Relaxed structures: GaAs

Biaxial strain was applied to GaAs in the (111) plane. Positive strain is tensile. The atoms and the rest of the lattice relaxed, so that the only stress is the imposed one.

GaAs (Pa-3), relaxed in PBEsol+D3(BJ) (GPAW):
{"group": "Pa-3", "cell": {"a": 6.878}, "sites": [["As", "8c", 0.1384, 0.6384, 0.8616], ["Ga", "8c", 0.1578, 0.1578, 0.1578]]}

GaAs (Pa-3), +0.75% biaxial strain in the (111) plane, relaxed in r2SCAN (our DFT code):
{"group": "R-3", "cell": {"a": 9.919, "c": 12.009}, "sites": [["As", "6c", 0, 0, 0.1417], ["As", "18f", 0.024, 0.7623, 0.6195], ["Ga", "6c", 0, 0, 0.3427], ["Ga", "18f", 0.044, 0.7723, 0.1144]]}

GaAs (Pa-3), +0.75% biaxial strain in the (111) plane, relaxed in PBEsol (our DFT code):
{"group": "R-3", "cell": {"a": 9.87, "c": 11.943}, "sites": [["As", "6c", 0, 0, 0.1389], ["As", "18f", 0.0204, 0.7606, 0.6205], ["Ga", "6c", 0, 0, 0.3421], ["Ga", "18f", 0.0451, 0.7729, 0.1143]]}

GaAs (Pa-3), +0.75% biaxial strain in the (111) plane, relaxed in PBEsol+D3(BJ) (GPAW):
{"group": "R-3", "cell": {"a": 9.799, "c": 11.853}, "sites": [["As", "6c", 0, 0, 0.3624], ["As", "18f", 0.0187, 0.7598, 0.1211], ["Ga", "6c", 0, 0, 0.1574], ["Ga", "18f", 0.0447, 0.7729, 0.6145]]}

GaAs (Pa-3), +1.5% biaxial strain in the (111) plane, relaxed in r2SCAN (our DFT code):
{"group": "R-3", "cell": {"a": 9.993, "c": 11.968}, "sites": [["As", "6c", 0, 0, 0.3589], ["As", "18f", 0.0247, 0.7629, 0.1197], ["Ga", "6c", 0, 0, 0.1572], ["Ga", "18f", 0.0447, 0.7729, 0.6146]]}

GaAs (Pa-3), +1.5% biaxial strain in the (111) plane, relaxed in PBEsol (our DFT code):
{"group": "R-3", "cell": {"a": 9.943, "c": 11.895}, "sites": [["As", "6c", 0, 0, 0.1382], ["As", "18f", 0.0212, 0.7612, 0.6208], ["Ga", "6c", 0, 0, 0.3422], ["Ga", "18f", 0.0459, 0.7737, 0.1146]]}

GaAs (Pa-3), +1.5% biaxial strain in the (111) plane, relaxed in PBEsol+D3(BJ) (GPAW):
{"group": "R-3", "cell": {"a": 9.872, "c": 11.797}, "sites": [["As", "6c", 0, 0, 0.363], ["As", "18f", 0.0196, 0.7605, 0.1215], ["Ga", "6c", 0, 0, 0.1571], ["Ga", "18f", 0.0456, 0.7738, 0.6149]]}

GaAs (Pa-3), +1.5% biaxial strain in the (111) plane, relaxed in HISS (our DFT code):
{"group": "R-3", "cell": {"a": 9.93, "c": 11.912}, "sites": [["As", "6c", 0, 0, 0.3585], ["As", "18f", 0.0246, 0.7627, 0.1196], ["Ga", "6c", 0, 0, 0.158], ["Ga", "18f", 0.0451, 0.7731, 0.6145]]}

GaAs (Pa-3), +2.25% biaxial strain in the (111) plane, relaxed in r2SCAN (our DFT code):
{"group": "R-3", "cell": {"a": 10.067, "c": 11.927}, "sites": [["As", "6c", 0, 0, 0.1405], ["As", "18f", 0.0255, 0.7635, 0.6198], ["Ga", "6c", 0, 0, 0.3428], ["Ga", "18f", 0.0453, 0.7734, 0.1148]]}

GaAs (Pa-3), +2.25% biaxial strain in the (111) plane, relaxed in PBEsol (our DFT code):
{"group": "R-3", "cell": {"a": 10.017, "c": 11.848}, "sites": [["As", "6c", 0, 0, 0.1376], ["As", "18f", 0.022, 0.7619, 0.6211], ["Ga", "6c", 0, 0, 0.3424], ["Ga", "18f", 0.0466, 0.7743, 0.1148]]}

GaAs (Pa-3), +2.25% biaxial strain in the (111) plane, relaxed in PBEsol+D3(BJ) (GPAW):
{"group": "R-3", "cell": {"a": 9.945, "c": 11.745}, "sites": [["As", "6c", 0, 0, 0.1364], ["As", "18f", 0.0204, 0.7612, 0.6219], ["Ga", "6c", 0, 0, 0.3433], ["Ga", "18f", 0.0464, 0.7746, 0.1153]]}

GaAs (Pa-3), +2.25% biaxial strain in the (111) plane, relaxed in BEEF-vdW (VASP):
{"group": "R-3", "cell": {"a": 10.271, "c": 12.173}, "sites": [["As", "6c", 0, 0, 0.1397], ["As", "18f", 0.0248, 0.763, 0.6202], ["Ga", "6c", 0, 0, 0.3419], ["Ga", "18f", 0.0464, 0.7739, 0.1148]]}

GaAs (Pa-3), +2.25% biaxial strain in the (111) plane, relaxed in HISS (our DFT code):
{"group": "R-3", "cell": {"a": 10.003, "c": 11.874}, "sites": [["As", "6c", 0, 0, 0.141], ["As", "18f", 0.0254, 0.7633, 0.6198], ["Ga", "6c", 0, 0, 0.342], ["Ga", "18f", 0.0457, 0.7736, 0.1147]]}

GaAs (Pa-3), +2.25% biaxial strain in the (111) plane, other dimensions held, relaxed in r2SCAN (our DFT code):
{"group": "R-3", "cell": {"a": 10.067, "c": 12.058}, "sites": [["As", "6c", 0, 0, 0.1413], ["As", "18f", 0.025, 0.763, 0.6195], ["Ga", "6c", 0, 0, 0.342], ["Ga", "18f", 0.0455, 0.7732, 0.1143]]}

GaAs (Pa-3), +2.25% biaxial strain in the (111) plane, other dimensions held, relaxed in PBEsol (our DFT code):
{"group": "R-3", "cell": {"a": 10.017, "c": 11.998}, "sites": [["As", "6c", 0, 0, 0.1383], ["As", "18f", 0.0213, 0.7612, 0.6206], ["Ga", "6c", 0, 0, 0.3412], ["Ga", "18f", 0.0468, 0.774, 0.1142]]}

GaAs (Pa-3), +2.25% biaxial strain in the (111) plane, other dimensions held, relaxed in PBEsol+D3(BJ) (GPAW):
{"group": "R-3", "cell": {"a": 9.945, "c": 11.912}, "sites": [["As", "6c", 0, 0, 0.1372], ["As", "18f", 0.0196, 0.7605, 0.6213], ["Ga", "6c", 0, 0, 0.3418], ["Ga", "18f", 0.0465, 0.7741, 0.1144]]}

GaAs (Pa-3), +2.25% biaxial strain in the (111) plane, other dimensions held, relaxed in HISS (our DFT code):
{"group": "R-3", "cell": {"a": 10.003, "c": 11.982}, "sites": [["As", "6c", 0, 0, 0.1416], ["As", "18f", 0.025, 0.7629, 0.6195], ["Ga", "6c", 0, 0, 0.3414], ["Ga", "18f", 0.0458, 0.7734, 0.1143]]}
